Crystal record: Ag12Zn3Sn (P4/mmm)

The starting structure is a calculated one from the Alexandria database (agm005888249).

How was it computed?
We optimised the atoms and lattice with plane-wave PBEsol in Quantum ESPRESSO, keeping the symmetry. For comparison we relaxed it with the machine-learned potential PET-OMAD-S.

Computing times, on virtual CPUs of a shared Intel Xeon server
Method | k-points | One run
PBEsol (Quantum ESPRESSO) | 7×7×2 | 6.2 min on 16 CPUs
r2SCAN (VASP) | 7×7×2 | not given
OFR2 (VASP) | 7×7×2 | not given
PET-OMAD-S | n/a | under 1 s on 1 CPU
One run is the wall time to compute the 16-atom cell from scratch, at fixed geometry with those k-points, plus any analysis of its bands, orbitals and charges, which differs between methods.

The density of states is a broadened average over interpolated bands, and can be 20% or more from the value at the Fermi level itself.

Where are the atoms?
data_Ag12Zn3Sn
_symmetry_space_group_name_H-M 'P4/mmm'
_symmetry_Int_Tables_number 123
_cell_length_a 4.147
_cell_length_b 4.147
_cell_length_c 15.276
_cell_angle_alpha 90
_cell_angle_beta 90
_cell_angle_gamma 90
loop_
_atom_site_label
_atom_site_fract_x
_atom_site_fract_y
_atom_site_fract_z
Zn1 0.5 0.5 0
Zn2 0.5 0.5 0.242
Ag1 0 0 0
Ag2 0 0 0.5
Ag3 0 0 0.2425
Ag4 0 0.5 0.1211
Ag5 0 0.5 0.365
Sn1 0.5 0.5 0.5

What does the calculation predict?
Formation energy (eV/atom): PBEsol gives −0.033, PET-OMAD-S gives −0.038
Volume per atom (Å³): PBEsol gives 16.42, PET-OMAD-S gives 16.46
Bulk modulus (GPa): PET-OMAD-S gives 105
Density of states within 0.4 eV of E_F (states/eV per atom): PBEsol gives 0.26

It has no band gap in PBEsol.

What is known of its stability?
At 0 K, PET-OMAD-S finds no imaginary vibration in a supercell of 64 atoms.